Relaxed structures from a DFT study of B on Sn's site in SnO2 (P42/mnm); B relaxed off the site, like an interstitial beside a vacancy

They can include metastable forms, forms that only their symmetry keeps from distorting, and reference structures, such as a clean host or a free molecule. Many lattices were held, and may come from another functional.

A supercell with the defect (1 B, 48 O and 23 Sn atoms, charge -1), relaxed in r2SCAN:
72
Lattice="9.5296 0 0 0 9.5296 0 0 0 9.6208" pbc="T T T"
O 1.246 1.499 -0.001
O 6.171 1.496 0
O 3.261 3.256 0
O 8.008 3.424 0
Sn 4.711 4.768 0
Sn 9.52 4.835 0
O 1.501 6.186 0
O 6.168 6.171 0
O 3.359 8.028 0
O 8.017 8.042 0
Sn 4.75 9.521 0
O 8.767 1.085 1.256
O 3.791 0.926 1.599
Sn 2.346 2.381 1.62
Sn 7.143 2.404 1.579
O 0.901 3.833 1.59
O 5.65 3.813 1.607
O 3.801 5.668 1.619
O 8.604 5.691 1.633
Sn 2.357 7.182 1.608
Sn 7.159 7.181 1.557
O 5.669 8.63 1.607
O 1.005 8.605 1.672
Sn 0.073 9.468 3.144
O 6.284 1.414 3.175
O 1.423 1.494 3.217
O 3.305 3.308 3.209
O 8.091 3.277 3.195
Sn 0.002 4.769 3.208
Sn 4.781 4.775 3.205
O 1.492 6.169 3.228
O 6.24 6.243 3.196
O 3.373 8.027 3.235
O 8.039 8.141 3.188
Sn 4.759 9.526 3.203
O 8.66 0.892 4.81
O 3.854 0.951 4.81
Sn 7.19 2.336 4.81
Sn 2.379 2.4 4.81
O 0.897 3.826 4.811
O 5.716 3.807 4.811
O 3.866 5.668 4.81
O 8.595 5.703 4.81
Sn 2.397 7.129 4.811
Sn 7.155 7.185 4.81
O 0.954 8.586 4.811
O 5.71 8.643 4.81
O 6.284 1.414 6.446
O 1.423 1.494 6.404
O 3.305 3.309 6.412
O 8.091 3.276 6.426
Sn 0.002 4.77 6.413
Sn 4.781 4.775 6.416
O 1.492 6.17 6.393
O 6.24 6.243 6.425
O 3.372 8.028 6.386
O 8.038 8.142 6.432
Sn 4.759 9.526 6.418
Sn 0.072 9.468 6.477
O 1.002 8.604 7.95
O 3.792 0.926 8.021
Sn 2.346 2.382 8.001
Sn 7.142 2.405 8.042
O 0.902 3.834 8.031
O 5.649 3.813 8.014
O 3.801 5.669 8.002
O 8.604 5.692 7.988
Sn 2.356 7.183 8.014
O 5.668 8.63 8.014
Sn 7.159 7.181 8.063
O 8.766 1.084 8.363
B 9.417 1.132 9.62

A supercell with the defect (1 B, 128 O and 63 Sn atoms, charge -1), relaxed in r2SCAN:
192
Lattice="-9.5296 -9.5296 0 9.5296 -9.5296 0 0 -9.5296 12.8278" pbc="T T T"
B -0.111 -17.919 0
O 1.242 -17.539 0
O -1.513 -15.629 0
Sn -4.795 -14.257 0
Sn -0.007 -14.236 0
O -3.308 -12.819 0
O 1.453 -12.81 0
O -6.156 -11.04 0
O -1.455 -10.982 0
O 3.295 -10.976 0
O 8.009 -11.009 0
Sn -4.784 -9.538 0
Sn 0.002 -9.527 0
Sn 4.769 -9.529 0
O -3.322 -8.077 0
O 1.466 -8.084 0
O 6.185 -8.026 0
O -6.266 -6.275 0
O -1.465 -6.228 0
O 3.306 -6.216 0
Sn -4.792 -4.796 0
Sn 0 -4.752 0
O -3.359 -3.376 0
O 1.503 -3.368 0
O -0.763 -17.969 1.256
Sn 7.167 -11.898 1.547
Sn 2.353 -16.678 1.622
Sn -2.393 -16.638 1.576
O -3.855 -15.198 1.604
O 0.92 -15.194 1.592
O -5.699 -13.353 1.615
O 3.801 -13.399 1.604
O -0.92 -13.334 1.618
Sn -7.18 -11.882 1.6
Sn -2.391 -11.893 1.611
Sn 2.387 -11.901 1.608
O -8.52 -10.451 1.641
O 0.921 -10.452 1.613
O 5.648 -10.467 1.603
O -3.826 -10.423 1.609
O -5.733 -8.612 1.598
O -0.926 -8.608 1.612
O 3.838 -8.592 1.605
Sn -2.386 -7.153 1.605
Sn 2.382 -7.143 1.603
O -3.876 -5.729 1.61
O 0.91 -5.721 1.602
O -0.927 -3.871 1.618
Sn 0.056 -19.106 3.085
O -3.247 -17.634 3.16
O 1.42 -17.558 3.208
O -1.44 -15.756 3.178
O 3.303 -15.747 3.211
Sn -4.776 -14.275 3.208
Sn 0.002 -14.28 3.208
Sn 4.772 -14.287 3.204
O -8.038 -12.89 3.227
O -3.305 -12.824 3.217
O 1.455 -12.827 3.213
O 6.231 -12.829 3.179
O -6.159 -11.029 3.232
O -1.459 -10.977 3.222
O 3.303 -10.981 3.215
O 8.039 -10.928 3.169
Sn -4.775 -9.531 3.212
Sn 0.002 -9.528 3.227
Sn 4.77 -9.53 3.195
O -3.313 -8.079 3.216
O 1.461 -8.077 3.214
O -1.46 -6.235 3.216
O 3.305 -6.217 3.212
Sn 0.008 -4.776 3.204
O -0.894 -18.144 4.723
O 0.938 -19.988 4.787
O 3.836 -18.126 4.815
Sn -2.357 -16.691 4.786
Sn 2.379 -16.666 4.813
O -3.824 -15.231 4.795
O 0.922 -15.207 4.812
O 5.696 -15.225 4.809
O -5.676 -13.374 4.831
O -0.932 -13.366 4.813
O 3.847 -13.37 4.811
O 8.604 -13.363 4.801
Sn -7.142 -11.915 4.804
Sn -2.383 -11.901 4.828
Sn 2.384 -11.91 4.818
Sn 7.154 -11.897 4.776
O 0.924 -10.453 4.834
O 5.687 -10.45 4.802
O -3.824 -10.435 4.826
O -0.919 -8.609 4.843
O 3.858 -8.589 4.8
Sn -2.378 -7.157 4.82
Sn 2.384 -7.145 4.812
O 0.911 -5.707 4.821
O -1.456 -20.511 6.389
Sn 0.007 -19.061 6.364
Sn 4.766 -19.056 6.421
O -3.294 -17.606 6.391
O 1.462 -17.6 6.408
O -6.215 -15.75 6.413
O -1.452 -15.758 6.399
O 3.315 -15.75 6.415
Sn -4.744 -14.301 6.414
Sn -0.006 -14.286 6.418
Sn 4.786 -14.301 6.414
Sn 9.524 -14.286 6.409
O -8.069 -12.841 6.413
O -3.296 -12.834 6.433
O 1.461 -12.841 6.415
O 6.234 -12.833 6.395
O -6.216 -10.985 6.416
O -1.456 -10.981 6.439
O 3.313 -10.984 6.412
Sn 4.766 -9.526 6.407
O -3.294 -8.077 6.436
O 1.462 -8.071 6.42
O -1.452 -6.229 6.429
Sn 0.007 -9.531 6.464
O -0.932 -22.896 8.015
Sn -2.383 -21.43 8
Sn 2.384 -21.44 8.01
O -3.824 -19.964 8.002
O 0.924 -19.983 7.994
O -5.693 -18.126 8.012
O -0.919 -18.139 7.985
O 3.857 -18.119 8.028
Sn -7.15 -16.665 8.015
Sn -2.378 -16.687 8.007
Sn 2.384 -16.675 8.016
Sn 7.172 -16.691 8.042
O -8.607 -15.207 8.015
O -3.833 -15.225 8.019
O 0.911 -15.237 8.007
O 5.705 -15.231 8.033
O -5.682 -13.37 8.017
O -0.925 -13.363 8.027
O 3.854 -13.374 7.996
Sn 2.387 -11.915 8.024
O -3.842 -10.45 8.026
O 0.938 -10.459 8.041
Sn -2.376 -11.897 8.052
O -0.894 -8.614 8.106
Sn 0.002 -23.81 9.619
O -3.305 -22.354 9.61
O 1.455 -22.357 9.615
O -1.458 -20.507 9.606
O 3.302 -20.511 9.613
Sn -4.774 -19.061 9.615
Sn 0.002 -19.058 9.601
Sn 4.77 -19.059 9.632
O -8.11 -17.558 9.62
O -3.313 -17.608 9.612
O 1.461 -17.607 9.613
O -1.46 -15.765 9.612
O -6.227 -15.747 9.617
O 3.305 -15.747 9.616
Sn -4.758 -14.287 9.624
Sn 0.008 -14.306 9.624
Sn 4.754 -14.275 9.62
O 1.492 -12.89 9.6
O -3.298 -12.829 9.649
O 3.371 -11.029 9.595
O 6.282 -17.634 9.668
O 8.089 -15.756 9.65
O -1.49 -10.928 9.659
Sn 0.057 -9.576 9.743
O 0.92 -24.723 11.236
O -0.92 -22.863 11.21
O 3.801 -22.928 11.223
Sn -2.391 -21.422 11.217
Sn 2.386 -21.431 11.219
O -3.826 -19.952 11.219
O 0.921 -19.982 11.215
O 5.648 -19.996 11.225
O -5.733 -18.141 11.23
O -0.926 -18.138 11.216
O 3.838 -18.122 11.223
Sn -7.176 -16.678 11.206
Sn -2.386 -16.682 11.223
Sn 2.382 -16.673 11.225
O -3.876 -15.259 11.218
O 0.91 -15.251 11.226
O 5.675 -15.198 11.223
O -0.927 -13.401 11.209
O 3.831 -13.353 11.213
Sn 2.349 -11.882 11.228
O 1.01 -10.451 11.186
Sn 7.137 -16.638 11.252
Sn -2.362 -11.899 11.281
O 8.766 -17.969 11.572

A supercell with the defect (1 B, 48 O and 23 Sn atoms, charge -1), relaxed in HSE06:
72
Lattice="9.5124 0 0 0 9.5124 0 0 0 9.5805" pbc="T T T"
B 9.399 1.148 -0.001
O 1.242 1.511 0
O 6.163 1.5 0
O 3.254 3.255 0
O 7.995 3.423 0
Sn 4.703 4.766 0
Sn 9.505 4.832 0
O 1.498 6.183 0
O 6.154 6.164 0
O 3.351 8.02 0
O 7.993 8.021 0
Sn 4.741 9.51 0
O 8.752 1.096 1.251
O 3.786 0.93 1.592
Sn 2.343 2.385 1.615
Sn 7.13 2.408 1.572
O 0.902 3.835 1.585
O 5.64 3.814 1.601
O 3.797 5.662 1.612
O 8.591 5.685 1.626
Sn 2.354 7.174 1.601
Sn 7.145 7.171 1.552
O 5.657 8.622 1.601
O 1.008 8.587 1.681
Sn 0.077 9.453 3.135
Sn 4.751 0.002 3.189
O 6.272 1.421 3.162
O 1.423 1.497 3.203
O 3.299 3.306 3.197
O 8.075 3.277 3.182
Sn 0.004 4.767 3.194
Sn 4.774 4.771 3.192
O 1.493 6.163 3.216
O 6.231 6.238 3.184
O 3.369 8.017 3.222
O 8.026 8.132 3.176
O 8.648 0.893 4.79
O 3.847 0.952 4.79
Sn 7.179 2.337 4.79
Sn 2.375 2.401 4.79
O 0.895 3.825 4.79
O 5.707 3.807 4.791
O 3.864 5.661 4.79
O 8.583 5.699 4.79
Sn 2.396 7.121 4.79
Sn 7.144 7.178 4.79
O 0.956 8.574 4.791
O 5.7 8.634 4.79
Sn 4.751 0.002 6.391
O 6.272 1.421 6.418
O 1.423 1.497 6.378
O 3.299 3.307 6.383
O 8.075 3.276 6.399
Sn 0.004 4.767 6.386
Sn 4.774 4.771 6.388
O 1.493 6.163 6.365
O 6.231 6.238 6.397
O 3.369 8.017 6.359
O 8.025 8.132 6.405
Sn 0.077 9.453 6.446
O 1.007 8.587 7.9
O 3.786 0.93 7.988
Sn 2.343 2.385 7.966
Sn 7.13 2.408 8.009
O 0.903 3.835 7.996
O 5.639 3.814 7.98
O 3.797 5.662 7.968
O 8.591 5.685 7.954
Sn 2.354 7.174 7.98
Sn 7.144 7.171 8.029
O 5.657 8.621 7.98
O 8.751 1.094 8.328

A supercell with the defect (1 B, 48 O and 23 Sn atoms, charge -1), relaxed in PBEsol:
72
Lattice="9.5435 0 0 0 9.5435 0 0 0 9.6478" pbc="T T T"
O 1.251 1.508 -0.001
O 6.179 1.508 0
O 3.266 3.263 0
O 8.019 3.434 0
Sn 4.715 4.782 0
Sn 9.537 4.847 0
O 1.511 6.198 0.001
O 6.177 6.187 0
O 3.365 8.039 0
O 8.033 8.059 0
Sn 4.756 9.541 0
O 8.783 1.091 1.258
O 3.797 0.93 1.603
Sn 2.351 2.392 1.625
Sn 7.156 2.411 1.583
O 0.902 3.846 1.595
O 5.656 3.824 1.61
O 3.806 5.68 1.626
O 8.62 5.704 1.637
Sn 2.357 7.202 1.614
Sn 7.169 7.195 1.56
O 5.677 8.652 1.611
O 0.998 8.63 1.657
Sn 4.766 0.003 3.212
O 6.298 1.42 3.185
O 1.427 1.504 3.226
O 3.311 3.317 3.218
O 8.102 3.284 3.204
Sn 0.003 4.782 3.217
Sn 4.792 4.786 3.214
O 1.496 6.186 3.237
O 6.254 6.26 3.205
O 3.378 8.041 3.243
O 8.048 8.159 3.195
Sn 0.079 9.483 3.152
O 8.68 0.893 4.824
O 3.863 0.958 4.823
Sn 7.204 2.342 4.824
Sn 2.385 2.411 4.824
O 0.896 3.838 4.824
O 5.725 3.819 4.824
O 3.876 5.68 4.824
O 8.61 5.716 4.824
Sn 2.403 7.143 4.824
Sn 7.168 7.203 4.824
O 0.957 8.603 4.824
O 5.717 8.664 4.824
Sn 4.766 0.003 6.436
O 1.427 1.504 6.422
O 3.31 3.318 6.429
O 8.103 3.284 6.444
Sn 0.003 4.782 6.431
Sn 4.792 4.787 6.434
O 1.496 6.187 6.412
O 6.254 6.261 6.443
O 3.376 8.043 6.406
O 6.298 1.42 6.463
O 8.047 8.16 6.453
Sn 0.078 9.484 6.496
O 3.797 0.93 8.044
Sn 2.351 2.392 8.023
O 5.655 3.824 8.038
O 3.806 5.681 8.023
O 8.62 5.705 8.011
Sn 2.356 7.203 8.036
O 0.994 8.629 7.993
O 5.676 8.651 8.037
Sn 7.155 2.412 8.065
O 0.903 3.846 8.053
Sn 7.168 7.196 8.088
O 8.783 1.089 8.387
B 9.432 1.147 9.646
